Relaxed structures: PtGe4

Films of PtGe4 with (101) faces were cut to different thicknesses. Each has the bulk's composition, and bare surfaces. The in-plane lattice was held at the bulk's, and all atoms relaxed.

The (101) surface of PtGe4 (P4/nbm), 3.8 Å film, relaxed in PBEsol (GPAW):
10
Lattice="6.0166 0 0 0 7.7328 0 0 0 15.6788" pbc="T T F"
Ge 0.43 6.723 6.35
Ge 4.185 5.168 6.48
Ge 1.967 2.985 7.382
Ge 4.513 0.645 7.505
Pt 2.611 6.713 7.697
Pt 0.397 4.787 7.982
Ge 4.512 3.122 8.174
Ge 1.042 0.782 8.297
Ge 4.839 6.331 9.199
Ge 2.578 4.777 9.329

The (101) surface of PtGe4 (P4/nbm), 5.7 Å film, relaxed in PBEsol (GPAW):
15
Lattice="6.0166 0 0 0 7.7328 0 0 0 17.5804" pbc="T T F"
Ge 1.572 2.786 6.57
Ge 4.105 6.208 6.646
Ge 0.868 6.95 7.103
Pt 5.896 4.59 7.224
Ge 3.985 3.031 7.407
Ge 4.825 0.726 8.164
Ge 1.84 4.546 8.748
Ge 1.84 1.521 8.833
Pt 2.827 6.9 8.79
Ge 4.825 5.34 9.416
Ge 3.985 3.036 10.174
Pt 5.896 1.477 10.357
Ge 0.868 6.85 10.478
Ge 4.105 7.592 10.935
Ge 1.572 3.28 11.011

The (101) surface of PtGe4 (P4/nbm), 7.6 Å film, relaxed in PBEsol (GPAW):
20
Lattice="6.0166 0 0 0 7.7328 0 0 0 19.4821" pbc="T T F"
Ge 1.586 3.054 6.604
Ge 4.179 6.634 6.664
Ge 1.574 6.75 6.768
Pt 5.923 4.887 7.164
Ge 4.022 3.277 7.278
Ge 4.726 0.958 8.14
Ge 1.347 1.103 8.232
Ge 1.952 4.711 8.694
Pt 2.998 6.98 9.082
Ge 4.878 5.337 9.354
Ge 4.147 3.03 10.128
Pt 0.01 1.386 10.401
Ge 1.056 3.656 10.788
Ge 1.661 7.264 11.25
Ge 4.299 7.408 11.342
Ge 5.003 5.09 12.204
Pt 3.101 3.48 12.318
Ge 1.434 1.617 12.714
Ge 4.845 1.732 12.818
Ge 1.422 5.313 12.878
